Relaxed structures: PbSn4SeTe4

In PbSn4SeTe4, one Te atom in 12 (site 2 of 4) was replaced by Sb or Bi. All runs used one cell of 30 atoms, in which the atoms and the lattice relaxed.

PbSn4SeTe4 (Fmm2), relaxed in PBE (doubtful: the k-mesh, or the interpolation on it, may be too coarse):
{"group": "Fmm2", "cell": {"a": 6.318, "b": 6.418, "c": 32.305}, "sites": [["Pb", "4a", 0, 0, 0.0029], ["Se", "4a", 0, 0, 0.297], ["Sn", "4a", 0, 0, 0.2075], ["Sn", "4a", 0, 0, 0.399], ["Sn", "4a", 0, 0, 0.6031], ["Sn", "4a", 0, 0, 0.8007], ["Te", "4a", 0, 0, 0.1007], ["Te", "4a", 0, 0, 0.4947], ["Te", "4a", 0, 0, 0.6986], ["Te", "4a", 0, 0, 0.8958]]}

Sb substituting for Te (site 2 of 4) in PbSn4SeTe4 (Fmm2), 1 in 12, spin-polarized, relaxed in PBE (doubtful: the k-mesh, or the interpolation on it, may be too coarse):
30
Lattice="4.4401 4.4401 0 9.0167 -4.5766 0 2.2201 2.2201 -16.0896" pbc="T T T"
Sb 4.44 4.44 -16.017
Te 8.977 -0.097 -15.948
Te 8.919 4.401 -15.948
Sn 4.44 4.44 -12.976
Sn 8.976 -0.096 -12.833
Te 11.195 2.126 -12.757
Te 2.22 2.22 -12.776
Te 6.702 2.178 -12.757
Sn 8.921 4.399 -12.833
Sn 11.238 2.083 -9.672
Sn 6.659 2.221 -9.672
Se 8.989 -0.108 -9.577
Se 4.468 -0.028 -9.577
Sn 2.22 2.22 -9.634
Se 4.44 4.44 -9.551
Sn 8.987 -0.107 -6.679
Sn 4.47 -0.03 -6.679
Sn 4.44 4.44 -6.657
Te 11.191 2.13 -6.384
Te 2.22 2.22 -6.369
Te 6.706 2.174 -6.384
Sn 6.753 -2.313 -3.285
Te 8.979 -0.099 -3.255
Te 4.478 -0.037 -3.255
Sn 6.704 2.177 -3.285
Te 4.44 4.44 -3.221
Sn 2.22 2.22 -3.144
Pb 9.027 -0.147 -0.082
Pb 4.43 0.01 -0.082
Pb 4.44 4.44 -0.054

Bi substituting for Te (site 2 of 4) in PbSn4SeTe4 (Fmm2), 1 in 12, spin-polarized, relaxed in PBE (doubtful: the k-mesh, or the interpolation on it, may be too coarse):
30
Lattice="4.4474 4.4474 0 9.0333 -4.5859 0 2.2237 2.2237 -16.1277" pbc="T T T"
Te 9.004 -0.109 -15.978
Bi 4.447 4.447 -15.967
Te 8.924 4.418 -15.978
Sn 8.994 -0.099 -12.866
Sn 8.934 4.408 -12.866
Te 11.207 2.136 -12.777
Te 2.224 2.224 -12.787
Te 6.721 2.173 -12.777
Sn 4.447 4.447 -12.821
Sn 11.205 2.137 -9.703
Sn 2.224 2.224 -9.681
Sn 6.723 2.172 -9.703
Se 8.984 -0.09 -9.593
Se 4.496 -0.049 -9.593
Se 4.447 4.447 -9.583
Sn 9.003 -0.108 -6.689
Sn 4.478 -0.03 -6.689
Sn 4.447 4.447 -6.699
Te 11.212 2.131 -6.403
Te 2.224 2.224 -6.369
Te 6.716 2.178 -6.403
Sn 6.76 -2.312 -3.319
Te 8.993 -0.098 -3.271
Te 4.487 -0.04 -3.271
Sn 6.721 2.174 -3.319
Te 4.447 4.447 -3.279
Sn 2.224 2.224 -3.161
Pb 4.447 4.447 -0.164
Pb 9.009 -0.114 -0.101
Pb 4.471 -0.024 -0.101
